Relaxed structures: Sb4Se3Te3

Sheets with different numbers of (001) layers were taken from layered Sb4Se3Te3, stacked as in the bulk. Indices refer to the conventional cell of the ordered crystal (Pm). On the hexagonal axes of the simpler crystal in which Se and Te aren't told apart, (001) is of the type {0001}. Each sheet stands free in vacuum, and its atoms and in-plane lattice relaxed.

Sb4Se3Te3 (Pm), relaxed in PBE+D3(BJ):
{"group": "Pm", "cell": {"a": 7.192, "b": 4.149, "c": 9.984, "beta": 103.74}, "sites": [["Sb", "1a", 0.4097, 0, 0.2091], ["Sb", "1a", 0.5998, 0, 0.7891], ["Sb", "1b", 0.0944, 0.5, 0.7882], ["Sb", "1b", 0.8946, 0.5, 0.2049], ["Se", "1a", 0.2079, 0, 0.6346], ["Se", "1a", 0.7852, 0, 0.3632], ["Se", "1b", 0.7167, 0.5, 0.6331], ["Te", "1a", 0.9988, 0, 0.9987], ["Te", "1b", 0.295, 0.5, 0.3867], ["Te", "1b", 0.498, 0.5, 0.9924]]}

A sheet of Sb4Se3Te3 (Pm), 1 layer, relaxed in PBE+D3(BJ):
10
Lattice="4.1198 0 0 0 7.1351 0 0 0 20.3013" pbc="T T F"
Te 2.06 1.195 6.455
Se 0 4.761 6.722
Sb 0 2.427 8.198
Sb 2.06 5.922 8.27
Te 0 0.007 10.266
Te 2.06 3.556 10.289
Sb 2.06 1.173 12.348
Sb 0 4.756 12.301
Se 0 2.368 13.822
Se 2.06 5.942 13.817

A sheet of Sb4Se3Te3 (Pm), 2 layers, relaxed in PBE+D3(BJ):
20
Lattice="4.1325 0 0 0 7.1616 0 0 0 30.0656" pbc="T T F"
Te 2.066 1.191 6.479
Se 0 4.757 6.741
Sb 0 2.417 8.217
Sb 2.066 5.919 8.268
Te 2.066 3.571 10.305
Te 0 7.148 10.268
Sb 2.066 1.158 12.314
Sb 0 4.769 12.309
Se 0 2.343 13.812
Se 2.066 5.98 13.83
Te 2.066 3.564 16.239
Se 0 7.142 16.472
Sb 2.066 1.143 18.036
Sb 0 4.818 17.969
Te 0 2.373 20.015
Te 2.066 5.938 20.056
Sb 2.066 3.553 22.105
Sb 0 7.153 22.055
Se 2.066 1.176 23.564
Se 0 4.742 23.567

A sheet of Sb4Se3Te3 (Pm), 3 layers, relaxed in PBE+D3(BJ):
30
Lattice="4.1372 0 0 0 7.1722 0 0 0 39.8299" pbc="T T F"
Te 2.069 1.18 6.516
Se 0 4.752 6.778
Sb 0 2.408 8.25
Sb 2.069 5.914 8.302
Te 2.069 3.564 10.337
Te 0 7.147 10.3
Sb 2.069 1.147 12.343
Sb 0 4.764 12.335
Se 0 2.335 13.84
Se 2.069 5.978 13.855
Te 2.069 3.559 16.253
Se 0 7.133 16.481
Sb 2.069 1.12 18.028
Sb 0 4.805 17.982
Te 0 2.355 20.016
Te 2.069 5.947 20.072
Sb 2.069 3.536 22.073
Sb 0 7.157 22.064
Se 2.069 1.192 23.583
Se 0 4.715 23.564
Te 2.069 5.941 25.979
Se 0 2.35 26.21
Sb 0 0.027 27.708
Sb 2.069 3.516 27.772
Te 0 4.747 29.748
Te 2.069 1.147 29.792
Sb 0 2.366 31.788
Sb 2.069 5.932 31.837
Se 2.069 3.551 33.294
Se 0 7.121 33.296
